Crystal record: Bi2GeTe4 (C2/m)

Bi2GeTe4 was built from Sc2GeTe4 (C2/m) by replacing Sc by Bi.

We optimised the atoms and lattice with plane-wave PBEsol in VASP, keeping the symmetry. We then ran r2SCAN (GPAW) and TASK (VASP) on the result. For comparison we relaxed it with the machine-learned potential MACE-MPA-0.

Computing times, on virtual CPUs of a shared Intel Xeon server
Method | k-points | One run
PBEsol (VASP) | 10×6×10 | not given
r2SCAN (GPAW) | 10×6×10 | 24 min on 8 CPUs
TASK (VASP) | 10×6×10 | not given
MACE-MPA-0 | n/a | under 1 s on 1 CPU
One run is the wall time to compute the 7-atom cell from scratch, at fixed geometry with those k-points, plus any analysis of its bands, orbitals and charges, which differs between methods.

Spin-orbit coupling is left out of the properties listed below, though the crystal holds Bi and Te. TASK is a meta-GGA for band gaps, whose exchange depends strongly on the kinetic energy density, with LDA correlation.

data_Bi2GeTe4
_symmetry_space_group_name_H-M 'C2/m'
_symmetry_Int_Tables_number 12
_cell_length_a 15.877
_cell_length_b 4.284
_cell_length_c 7.553
_cell_angle_alpha 90
_cell_angle_beta 116.73
_cell_angle_gamma 90
loop_
_atom_site_label
_atom_site_fract_x
_atom_site_fract_y
_atom_site_fract_z
Bi1 0.2606 0 0.2767
Ge1 0 0 0
Te1 0.1112 0 0.4388
Te2 0.3779 0 0.0321

Ge has 6 Te at 2.97 Å; Bi has 6 Te at 3.07 to 3.20 Å.

At 0 K, MACE-MPA-0 finds no imaginary vibration in a supercell of 14 atoms.

Property | Method and value
Band gap (eV) | PBEsol gives 0.00, r2SCAN gives 0.13, TASK gives 0.32
Formation energy (eV/atom) | PBEsol gives −0.131, MACE-MPA-0 gives −0.187
Volume per atom (Å³) | PBEsol gives 32.77, MACE-MPA-0 gives 33.75
Bulk modulus (GPa) | MACE-MPA-0 gives 33

It has no band gap in PBEsol.

A sample of this composition has been made, with a cell that fits R-3m (Nabiyev et al., 2024).